Crystal record: Ca2RhNi2 (Immm)

The starting structure is a calculated one from the Alexandria database (agm005841566).

We optimised the atoms and lattice with plane-wave r2SCAN in our DFT code, keeping the symmetry. For comparison we relaxed it with PBEsol (our DFT code).

Computing times, on virtual CPUs of a shared AMD EPYC server
Method | k-points | One run
r2SCAN (our DFT code) | 12×12×12 | 1.8 min on 1 CPU
PBEsol (our DFT code) | 12×12×12 | 74 s on 1 CPU
r2SCAN+rVV10 (our DFT code) | 12×12×12 | 53 s on 1 CPU
TM (VASP) | 12×12×12 | not given
HSE06 (our DFT code) | 10×10×10 | 64 s on 12 CPUs
One run is the wall time to compute the 5-atom cell from scratch, at fixed geometry with those k-points, plus any analysis of its bands, orbitals and charges, which differs between methods.

The properties listed below are for a state with no moment on Ni. The plasma energy is the unscreened one, from the bands' slopes on the Fermi surface, which was sampled on a fine grid of its own, and not on the k-mesh. It is not the plasmon's energy, which is shifted by transitions between bands. Among metals that have been measured, Drude fits to optical data mostly come within 10% of such values for simple and noble metals. They are up to about 40% lower for transition metals and their compounds, and lower still for strongly correlated ones. The mean over directions is a root mean square. The resistivity is only the part that phonons cause in a perfect, ordered crystal, by the Boltzmann equation with harmonic phonons and no thermal expansion. In tests, half of 74 compounds measured 1.1 to 2 times r2SCAN's value, or 1.2 to 2.1 times PBEsol's, in part from their defects. A quarter measured more, carbides often several times as much, and a few about a third less than was computed. The mean over directions is the inverse of the mean conductivity, and is near a polycrystal's value.

The crystal is orthorhombic (Immm). Its primitive cell in POSCAR format:
Ca2RhNi2
1.0
-2.1502 2.4272 4.3873
2.1502 -2.4272 4.3873
2.1502 2.4272 -4.3873
Ca Ni Rh
2 2 1
Direct
0.3034 0.3034 0
0.6966 0.6966 0
0.2517 0 0.2517
0.7483 0 0.7483
0 0.5 0.5

Property | r2SCAN | PBEsol
Formation energy (eV/atom) | −0.237 | −0.229
Volume per atom (Å³) | 18.32 | 17.91
Resistivity from phonons at 300 K (mean over directions), in μΩ cm | 13.8 | 13.5
Drude plasma energy (mean over directions), in eV | 3.48 | 3.42

It has no band gap in r2SCAN, and the states at the Fermi level are mainly Ni d and Rh d. It has none in HSE06 either.

At 0 K, r2SCAN finds no imaginary vibration in a supercell of 320 atoms.